Ge2BiSb3S8 (R3m)

Ge2BiSb3S8 was built from Ge2BiSb3Te8 (R3m; itself made from GeSb2Te4 by substitution) by replacing Te by S.

Method
Structure relaxed by rev-vdW-DF2 in the program VASP.

Computing times, on virtual CPUs of a shared server
Method | k-points | One run
rev-vdW-DF2 (VASP) | 7×7×7 | 4.5 min on 16 CPUs
TPSS (VASP) | 7×7×7 | 17 min on 12 CPUs
One run is the wall time to compute the 14-atom cell from scratch, at fixed geometry with those k-points, plus any analysis of its bands, orbitals and charges, which differs between methods.

Spin-orbit coupling is left out of the properties listed below, though the crystal holds Bi. The formation energy's elemental references include the S8 molecule.

Structure
data_Ge2BiSb3S8
_symmetry_space_group_name_H-M 'R3m'
_symmetry_Int_Tables_number 160
_cell_length_a 3.888
_cell_length_b 3.888
_cell_length_c 75.398
_cell_angle_alpha 90
_cell_angle_beta 90
_cell_angle_gamma 120
loop_
_atom_site_label
_atom_site_fract_x
_atom_site_fract_y
_atom_site_fract_z
Ge1 0 0 0.7173
Ge2 0 0 0.216
Sb1 0 0 0.7861
Sb2 0 0 0.501
Sb3 0 0 0.2848
S1 0 0 0.5649
S2 0 0 0.9324
S3 0 0 0.6429
S4 0 0 0.8542
S5 0 0 0.0662
S6 0 0 0.4336
S7 0 0 0.1442
S8 0 0 0.3554
Bi1 0 0 0.0011

Ge has 6 S at 2.53 to 3.11 Å; Bi has 6 S at 2.75 to 2.92 Å; Sb has 6 S at 2.67 to 2.92 Å.

Properties
Method | Band gap (eV) | Formation energy (eV/atom) | Volume per atom (Å³)
rev-vdW-DF2 | 0.21 | −0.347 | 23.50

The rev-vdW-DF2 gap is so narrow that the bands may be crossed or inverted.